Crystal record: Pb5Se4Te (I4/m)

This crystal was modelled from Sr5Se4Te (I4/m) by replacing Sr by Pb.

Method
r2SCAN: meta-GGA DFT (VASP), gave the structure
HSE06: hybrid DFT (VASP), at the r2SCAN geometry
PBEsol: plane-wave DFT (VASP), relaxed for itself
PET-OMat-S: machine-learned potential, relaxed for itself

Computing times, on virtual CPUs of a shared Intel Xeon server
Method | k-points | One run
r2SCAN (VASP) | 4×4×4 | not given
r2SCAN (GPAW) | 4×4×4 | 2.5 min on 8 CPUs
PBEsol (VASP) | 4×4×4 | not given
r2SCAN+rVV10 (VASP) | 4×4×4 | not given
HSE06 (VASP) | 3×3×3 | not given
PET-OMat-S | n/a | under 1 s on 1 CPU
One run is the wall time to compute the 10-atom cell from scratch, at fixed geometry with those k-points, plus any analysis of its bands, orbitals and charges, which differs between methods.

Spin-orbit coupling is left out of the properties listed below, though the crystal holds Pb and Te.

Structure
{"space_group": "I4/m (No. 87)", "abc_angstrom": [9.87, 9.87, 6.279], "angles": [90, 90, 90], "sites": [["Se", "8h", 0.2987, 0.1043, 0], ["Pb", "2a", 0, 0, 0], ["Pb", "8h", 0.191, 0.3944, 0], ["Te", "2b", 0, 0, 0.5]]}

Stability
At 0 K, PET-OMat-S finds a vibration that is very soft or unstable.

Properties
Band gap (eV): r2SCAN gives 0.70, HSE06 gives 0.83, PBEsol gives 0.23
Formation energy (eV/atom): r2SCAN gives −0.632, PBEsol gives −0.492, PET-OMat-S gives −0.527
Volume per atom (Å³): r2SCAN gives 30.58, PBEsol gives 29.45, PET-OMat-S gives 31.10
Bulk modulus (GPa): r2SCAN gives 49, PBEsol gives 51, PET-OMat-S gives 43
Harmonic-mean electron mass (m_e): r2SCAN gives 0.155
Harmonic-mean hole mass (m_e): r2SCAN gives 0.14
Shear modulus (GPa): r2SCAN gives 27, PBEsol gives 29, PET-OMat-S gives 21
Debye temperature from elasticity (K): r2SCAN gives 195, PBEsol gives 198, PET-OMat-S gives 173

In r2SCAN the gap is direct; the valence edge is mainly Se p and Pb s; the conduction edge is mainly Pb p and Se s.